Crystal record: TmFe6Al6 (Immm)

The starting structure is Materials Project mp-1216757.

Method
VASP relaxed the atoms and the lattice in PBE, with PBE PAW potentials (Al, Fe_pv, Tm_3), a 520 eV cutoff, Gaussian smearing of 0.1 eV and 6×6×6 k-points along the computed cell's own vectors. The spins are collinear and spin–orbit coupling is left out, so no moment has an orbital part. An atom's moment is the part within a sphere round it, so the atoms' moments needn't add up to the cell's. In a test, such moments on V to Ni lay typically 0.2 to 0.4 μB from measured ordered moments. In a test, a search of spin orders like the one below ended with antiparallel spins for three in four known antiferromagnets, and with parallel ones for seven in eight ferromagnets.

Computing times, on virtual CPUs of a shared Intel Xeon server
Method | k-points | Work | Runs | Total CPU time
PBE (VASP) | 6×6×6 | 1 cell of 13 atoms, relaxed | 6 | 2.5 h
A total includes any relaxation, mostly from another method's geometry, and further runs for band edges, spin states, other properties or references, whose cells and meshes can differ.

The 4f electrons of Tm are frozen in the core, as in Tm³⁺, so no computed moment includes theirs. By Hund's rules the free ion has 7 μB, from spin and orbit together, and a crystal's field can lower that. The PBE formation energy is against the pure elements, each relaxed by the same method, and has no fitted corrections. In a test on known compounds, such values lay typically 0.05 eV per atom from measured enthalpies, and over 0.18 in one case of ten. It doesn't show whether the crystal is stable against other compounds.

Structure
The crystal is orthorhombic (Immm). Its 13-atom cell in JSON:
{"lattice_angstrom": [[-2.4887, 4.2371, 4.3043], [2.4887, -4.2371, 4.3043], [2.4887, 4.2371, -4.3043]], "species": ["Al", "Al", "Al", "Al", "Al", "Al", "Fe", "Fe", "Fe", "Fe", "Fe", "Fe", "Tm"], "fractional": [[0.6542, 0.6542, 0.0], [0.3458, 0.3458, 0.0], [0.6637, 0.0, 0.6637], [0.3363, 0.0, 0.3363], [0.1903, 0.6903, 0.5], [0.8097, 0.3097, 0.5], [0.0, 0.0, 0.5], [0.0, 0.5, 0.0], [0.5, 0.0, 0.0], [0.5, 0.5, 0.5], [0.24, 0.5, 0.74], [0.76, 0.5, 0.26], [0.0, 0.0, 0.0]]}

Spin moments in μB, without the 4f electrons of Tm, in the same order of atoms:
PBE: −0.04 −0.04 −0.03 −0.03 −0.04 −0.04 1.77 1.77 1.77 1.77 1.85 1.85 −0.26

Results
Property | Method and value
Net spin moment of the 13-atom cell, without the 4f electrons of Tm | PBE gives 9.98 μB
Formation energy | PBE gives −0.390 eV/atom
Volume | PBE gives 13.97 Å³ per atom

In PBE the state given has parallel spins, and no gap or one of under 0.1 eV. Its spins started with sizes of 3 μB on Fe. The crystal was first relaxed from a start with parallel spins, and two other patterns of signs were then tried at that geometry. The first state is the one given. The nearest other had antiparallel spins that cancel, and lay 16 meV per atom of Fe above it. An order that wasn't tried may lie lower. The relaxation kept the symmetry of the atoms and their starting spins. Any distortions of under 0.02 Å were then averaged out.